Relaxed structures: MgGeP2

In MgGeP2, every Mg atom was replaced by Cu, Sn or Pb. Each began in the structure of MgGeP2, and the atoms and the lattice relaxed within its symmetry.

MgGeP2 (I-42d), relaxed in WC (GPAW):
{"group": "I-42d", "cell": {"a": 5.773, "c": 10.571}, "sites": [["Ge", "4b", 0, 0, 0.5], ["Mg", "4a", 0, 0, 0], ["P", "8d", 0.2208, 0.75, 0.625]]}

MgGeP2 (I-42d), relaxed in MS1 (VASP):
{"group": "I-42d", "cell": {"a": 5.752, "c": 10.698}, "sites": [["Ge", "4b", 0, 0, 0.5], ["Mg", "4a", 0, 0, 0], ["P", "8d", 0.2193, 0.75, 0.625]]}

MgGeP2 (I-42d), relaxed in LAK (VASP):
{"group": "I-42d", "cell": {"a": 5.77, "c": 10.811}, "sites": [["Ge", "4b", 0, 0, 0.5], ["Mg", "4a", 0, 0, 0], ["P", "8d", 0.2229, 0.75, 0.625]]}

CuGeP2 (I-42d), relaxed in r2SCAN (VASP):
{"group": "I-42d", "cell": {"a": 5.323, "c": 10.477}, "sites": [["Cu", "4a", 0, 0, 0], ["Ge", "4b", 0, 0, 0.5], ["P", "8d", 0.2356, 0.75, 0.125]]}

PbGeP2 (I-42d), unstable to distortion according to a learned potential, relaxed in WC (GPAW):
{"group": "I-42d", "cell": {"a": 6.79, "c": 7.988}, "sites": [["Ge", "4b", 0, 0, 0.5], ["P", "8d", 0.1833, 0.75, 0.625], ["Pb", "4a", 0, 0, 0]]}

PbGeP2 (I-42d), unstable to distortion according to a learned potential, relaxed in MS1 (VASP):
{"group": "I-42d", "cell": {"a": 6.754, "c": 8.435}, "sites": [["Ge", "4b", 0, 0, 0.5], ["P", "8d", 0.1768, 0.75, 0.625], ["Pb", "4a", 0, 0, 0]]}

PbGeP2 (I-42d), unstable to distortion according to a learned potential, relaxed in LAK (VASP):
{"group": "I-42d", "cell": {"a": 6.783, "c": 8.963}, "sites": [["Ge", "4b", 0, 0, 0.5], ["P", "8d", 0.1744, 0.75, 0.625], ["Pb", "4a", 0, 0, 0]]}
